Relaxed structures: MnNiS2

In MnNiS2, every Mn atom was replaced by Mg, Fe or Cd. Each began in the structure of MnNiS2, and the atoms and the lattice relaxed within its symmetry.

MgNiS2 (Fd-3m), held on the lattice of MnNiS2, spin-polarized, relaxed in LDA:
{"group": "Fd-3m", "origin": 2, "cell": {"a": 9.429}, "sites": [["Mg", "16c", 0, 0, 0], ["Ni", "16d", 0, 0, 0.5], ["S", "32e", 0.0097, 0.0097, 0.7403]]}
